Relaxed structures: Fe2As

One point defect at a time was put into Fe2As: Fe vacancy (9-fold site); As-on-Fe antisite (9-fold site); As vacancy. The perfect cell has 24 atoms. Its lattice was held, and the atoms relaxed.

A neutral Fe vacancy (9-fold site) in Fe2As (P4/nmm), 24-atom cell, spin-polarized, relaxed in PBE (VASP):
{"group": "I4mm", "cell": {"a": 7.339, "c": 11.573}, "sites": [["As", "2a", 0, 0, 0.3904], ["As", "2a", 0, 0, 0.8826], ["As", "4b", 0, 0.5, 0.3831], ["As", "8c", 0.2408, 0.2408, 0.6163], ["Fe", "2a", 0, 0, 0.0973], ["Fe", "4b", 0, 0.5, 0.0926], ["Fe", "8c", 0.2445, 0.2445, 0.4044], ["Fe", "8d", 0, 0.2482, 0.2472], ["Fe", "8d", 0, 0.2548, 0.7536]]}

A neutral As-on-Fe antisite (9-fold site) in Fe2As (P4/nmm), 24-atom cell, spin-polarized, relaxed in PBE (VASP):
{"group": "I4mm", "cell": {"a": 7.339, "c": 11.573}, "sites": [["As", "2a", 0, 0, 0.3898], ["As", "2a", 0, 0, 0.6195], ["As", "2a", 0, 0, 0.8793], ["As", "4b", 0, 0.5, 0.3827], ["As", "8c", 0.2334, 0.2334, 0.1153], ["Fe", "2a", 0, 0, 0.0833], ["Fe", "4b", 0, 0.5, 0.0915], ["Fe", "8c", 0.2431, 0.2431, 0.9054], ["Fe", "8d", 0, 0.2477, 0.2566], ["Fe", "8d", 0, 0.254, 0.7427]]}

A neutral As vacancy in Fe2As (P4/nmm), 24-atom cell, spin-polarized, relaxed in PBE (VASP):
{"group": "I4mm", "cell": {"a": 7.339, "c": 11.573}, "sites": [["As", "2a", 0, 0, 0.8886], ["As", "4b", 0, 0.5, 0.3827], ["As", "8c", 0.2394, 0.2394, 0.6181], ["Fe", "2a", 0, 0, 0.0992], ["Fe", "2a", 0, 0, 0.5593], ["Fe", "4b", 0, 0.5, 0.0929], ["Fe", "8c", 0.1935, 0.1935, 0.4101], ["Fe", "8d", 0, 0.2448, 0.2437], ["Fe", "8d", 0, 0.2493, 0.7579]]}
